Relaxed structures: Rb2CuBr3

One point defect at a time was put into Rb2CuBr3: Br vacancy (site 2 of 3); Cu interstitial. The perfect cell has 48 atoms. Its lattice was held, and the atoms relaxed.

Rb2CuBr3 (Pnma), relaxed in r2SCAN:
{"group": "Pnma", "cell": {"a": 13.168, "b": 4.401, "c": 13.648}, "sites": [["Br", "4c", 0.0642, 0.25, 0.3621], ["Br", "4c", 0.1378, 0.75, 0.9491], ["Br", "4c", 0.2271, 0.25, 0.7217], ["Cu", "4c", 0.2432, 0.25, 0.311], ["Rb", "4c", 0.0132, 0.75, 0.1752], ["Rb", "4c", 0.1746, 0.75, 0.5251]]}

Rb2CuBr3 (Pnma), relaxed in PBEsol:
{"group": "Pnma", "cell": {"a": 13.015, "b": 4.331, "c": 13.484}, "sites": [["Br", "4c", 0.0641, 0.25, 0.3623], ["Br", "4c", 0.138, 0.75, 0.9492], ["Br", "4c", 0.2279, 0.25, 0.722], ["Cu", "4c", 0.243, 0.25, 0.3108], ["Rb", "4c", 0.0126, 0.75, 0.1757], ["Rb", "4c", 0.1749, 0.75, 0.5247]]}

A neutral Br vacancy (site 2 of 3) in Rb2CuBr3 (Pnma), 48-atom cell, relaxed in r2SCAN (doubtful: the cell, or its vacuum, may be too small for this result):
47
Lattice="0 -8.8021 0 13.1682 0 0 0 4.4011 13.6483" pbc="T T T"
Rb 8.885 -3.301 0.332
Br 1.811 -7.702 0.639
Rb 8.687 -7.702 0.726
Br 1.867 -3.301 0.67
Br 5.752 -3.301 1.921
Br 5.631 -7.702 1.958
Rb 12.997 -5.499 2.276
Rb 12.997 -1.103 2.276
Cu 3.256 -7.702 2.613
Cu 3.389 -3.301 2.597
Br 9.592 -5.503 3.084
Br 9.592 -1.099 3.084
Br 2.946 -5.491 3.807
Br 2.946 -1.11 3.807
Cu 9.998 -3.301 4.237
Cu 10.001 1.1 4.258
Rb 6.391 -5.509 4.469
Rb 6.391 -1.092 4.469
Br 12.396 -3.301 4.81
Br 12.4 1.1 4.838
Br 8.39 -3.301 6.079
Br 8.497 1.1 6.231
Rb 2.3 -3.301 6.488
Rb 2.337 1.1 6.468
Rb 10.975 -5.467 6.938
Rb 10.975 -1.135 6.938
Br 4.777 -5.478 7.519
Br 4.777 -1.123 7.519
Br 0.837 -5.534 8.679
Br 0.837 -1.067 8.679
Rb 6.834 -3.301 9.249
Rb 6.696 1.1 9.189
Cu 3.197 -5.498 9.405
Br 10.371 -3.301 9.393
Cu 3.197 -1.103 9.405
Br 3.572 -3.301 10.603
Br 3.61 1.1 10.604
Rb 0.098 -3.301 11.226
Rb 0.286 1.1 11.266
Cu 9.614 -4.493 11.569
Cu 9.614 -2.109 11.569
Br 7.418 -1.013 11.736
Br 7.418 3.214 11.736
Br 11.351 -0.987 12.875
Br 11.351 3.187 12.875
Rb 4.307 -1.102 13.298
Rb 4.307 3.303 13.298

A neutral Br vacancy (site 2 of 3) in Rb2CuBr3 (Pnma), 48-atom cell, relaxed in PBEsol (doubtful: the cell, or its vacuum, may be too small for this result):
47
Lattice="0 -8.6628 0 13.0147 0 0 0 4.3314 13.4845" pbc="T T T"
Rb 8.782 -3.249 0.325
Br 1.793 -7.58 0.635
Rb 8.613 -7.58 0.706
Br 1.838 -3.249 0.662
Br 5.583 -7.58 1.922
Br 5.688 -3.249 1.88
Rb 12.86 -5.414 2.275
Rb 12.86 -1.083 2.275
Cu 3.235 -7.58 2.587
Cu 3.351 -3.249 2.571
Br 9.487 -5.412 3.039
Br 9.487 -1.085 3.039
Br 2.927 -5.404 3.76
Br 2.927 -1.093 3.76
Cu 9.885 -3.249 4.175
Cu 9.874 1.083 4.2
Rb 6.326 -5.417 4.404
Rb 6.326 -1.08 4.404
Br 12.253 -3.249 4.774
Br 12.246 1.083 4.795
Br 8.313 -3.249 6.028
Br 8.397 1.083 6.162
Rb 2.27 -3.249 6.415
Rb 2.298 1.083 6.39
Rb 10.841 -5.384 6.86
Rb 10.841 -1.113 6.86
Br 4.7 -5.397 7.419
Br 4.7 -1.1 7.419
Br 0.815 -5.447 8.585
Br 0.815 -1.05 8.585
Rb 6.695 -3.249 9.111
Rb 6.593 1.083 9.068
Cu 3.153 -5.416 9.304
Br 10.203 -3.249 9.344
Cu 3.153 -1.081 9.304
Br 3.528 -3.249 10.479
Br 3.566 1.083 10.485
Rb 0.137 -3.249 11.087
Rb 0.287 1.083 11.134
Cu 9.518 -4.472 11.379
Cu 9.518 -2.025 11.379
Br 7.349 -1.026 11.579
Br 7.349 3.192 11.579
Br 11.214 -1.006 12.724
Br 11.214 3.172 12.724
Rb 4.248 -1.087 13.151
Rb 4.248 3.253 13.151

A neutral Cu interstitial in Rb2CuBr3 (Pnma), 48-atom cell, spin-polarized, relaxed in r2SCAN:
49
Lattice="0 -8.8021 0 13.1682 0 0 0 4.4011 13.6483" pbc="T T T"
Rb 8.916 -7.722 0.368
Rb 8.916 -3.281 0.368
Br 1.801 -7.697 0.701
Br 1.801 -3.305 0.701
Br 5.716 -7.731 1.871
Br 5.716 -3.272 1.871
Rb 12.993 -5.501 2.407
Rb 12.972 -1.1 2.355
Cu 3.364 -7.711 2.584
Cu 3.364 -3.292 2.584
Br 9.57 -5.501 3.025
Br 9.571 -1.1 3.064
Br 2.966 -5.501 3.798
Br 2.962 -1.1 3.809
Cu 10.009 -3.325 4.219
Cu 10.009 1.124 4.219
Rb 6.332 -5.501 4.307
Rb 6.365 -1.1 4.43
Br 12.341 -3.284 4.952
Br 12.341 1.084 4.952
Br 8.384 -3.357 6.084
Br 8.384 1.157 6.084
Rb 2.331 -3.299 6.5
Rb 2.331 1.098 6.5
Rb 10.856 -1.1 7.186
Cu 7.948 -5.501 7.324
Rb 11.097 -5.501 7.259
Br 4.813 -5.501 7.508
Br 4.788 -1.1 7.535
Br 0.915 -5.501 8.746
Br 0.846 -1.1 8.697
Cu 3.282 -5.501 9.406
Rb 6.739 -3.255 9.385
Cu 3.202 -1.1 9.404
Rb 6.739 1.055 9.385
Br 10.186 -3.252 9.867
Br 10.186 1.052 9.867
Br 3.572 -3.292 10.641
Br 3.572 1.092 10.641
Cu 9.698 3.301 10.959
Cu 9.821 -1.1 11.105
Rb 0.158 -3.286 11.273
Rb 0.158 1.086 11.273
Br 7.469 -1.1 11.906
Br 7.414 3.301 11.879
Br 11.32 3.301 12.894
Br 11.377 -1.1 13.015
Rb 4.279 -1.1 13.317
Rb 4.255 3.301 13.296

A neutral Cu interstitial in Rb2CuBr3 (Pnma), 48-atom cell, spin-polarized, relaxed in PBEsol:
49
Lattice="0 -8.6628 0 13.0147 0 0 0 4.3314 13.4845" pbc="T T T"
Rb 8.842 -7.608 0.385
Rb 8.842 -3.22 0.385
Br 1.769 -7.577 0.687
Br 1.769 -3.251 0.687
Br 5.64 -7.638 1.801
Br 5.64 -3.19 1.801
Rb 12.852 -5.414 2.403
Rb 12.823 -1.083 2.366
Cu 3.325 -7.592 2.543
Cu 3.325 -3.237 2.543
Br 9.477 -5.414 3.006
Br 9.459 -1.083 3.073
Br 2.958 -5.414 3.741
Br 2.936 -1.083 3.755
Rb 6.28 -5.414 4.123
Cu 9.884 -3.277 4.199
Cu 9.884 1.111 4.199
Rb 6.291 -1.083 4.363
Br 12.193 -3.243 4.93
Br 12.193 1.078 4.93
Br 8.255 -3.33 6.052
Br 8.255 1.165 6.052
Rb 2.335 -3.244 6.413
Rb 2.335 1.079 6.413
Cu 7.53 -5.414 7.13
Rb 10.73 -1.083 7.105
Rb 10.875 -5.414 7.185
Br 4.906 -5.414 7.425
Br 4.762 -1.083 7.442
Br 0.935 -5.414 8.587
Br 0.85 -1.083 8.575
Cu 3.273 -5.414 9.262
Rb 6.682 -3.169 9.334
Cu 3.176 -1.083 9.274
Rb 6.682 1.003 9.334
Br 10.05 -3.211 9.757
Br 10.05 1.045 9.757
Br 3.535 -3.245 10.483
Br 3.535 1.08 10.483
Cu 9.604 3.249 10.865
Cu 9.711 -1.083 10.984
Rb 0.157 -3.239 11.109
Rb 0.157 1.073 11.109
Br 7.402 -1.083 11.821
Br 7.339 3.249 11.752
Br 11.21 3.249 12.75
Br 11.265 -1.083 12.858
Rb 4.178 3.249 13.11
Rb 4.209 -1.083 13.151
